Relaxed structures: Co2CuAl

Films of Co2CuAl with (001) faces were cut to different thicknesses. Each has the bulk's composition, and bare surfaces. Indices refer to the conventional cell of the ordered crystal (C2/c). The in-plane lattice was held at the bulk's, and all atoms relaxed.

The (001) surface of Co2CuAl (C2/c), 4.1 Å film, spin-polarized, relaxed in PBEsol:
8
Lattice="5.0026 0 0 -2.4822 4.3433 0 0 0 15.088" pbc="T T F"
Al 0.53 1.83 6.32
Cu 1.782 4.016 6.465
Co 3.041 1.86 6.627
Co -0.69 4.01 6.646
Co 1.829 1.135 8.442
Co 3.101 3.285 8.461
Cu -0.643 1.129 8.623
Al 0.609 3.315 8.768

The (001) surface of Co2CuAl (C2/c), 6.2 Å film, spin-polarized, relaxed in PBEsol:
12
Lattice="5.0026 0 0 -2.4822 4.3433 0 0 0 17.1592" pbc="T T F"
Al 0.473 1.825 6.279
Cu 1.738 4.021 6.456
Co -0.77 3.998 6.647
Co 2.958 1.856 6.659
Co 1.786 1.175 8.57
Cu 4.306 1.186 8.58
Co 3.065 3.336 8.59
Al 0.573 3.374 8.58
Co 0.554 0.348 10.5
Co 1.782 2.517 10.512
Cu 3.039 0.363 10.703
Al -0.722 2.518 10.88

The (001) surface of Co2CuAl (C2/c), 8.3 Å film, spin-polarized, relaxed in PBEsol:
16
Lattice="5.0026 0 0 -2.4822 4.3433 0 0 0 19.2304" pbc="T T F"
Al 0.459 1.892 6.252
Cu 1.73 4.089 6.43
Co 2.944 1.933 6.687
Co -0.775 4.077 6.665
Cu -0.681 1.193 8.567
Co 1.778 1.199 8.587
Co -1.919 3.371 8.596
Al 0.615 3.391 8.551
Co 0.462 0.404 10.644
Co 1.677 2.575 10.634
Cu 2.921 0.41 10.663
Al -0.857 2.555 10.679
Co 1.817 4.013 12.543
Co 0.533 1.87 12.566
Cu 3.03 1.857 12.801
Al -0.701 4.055 12.978
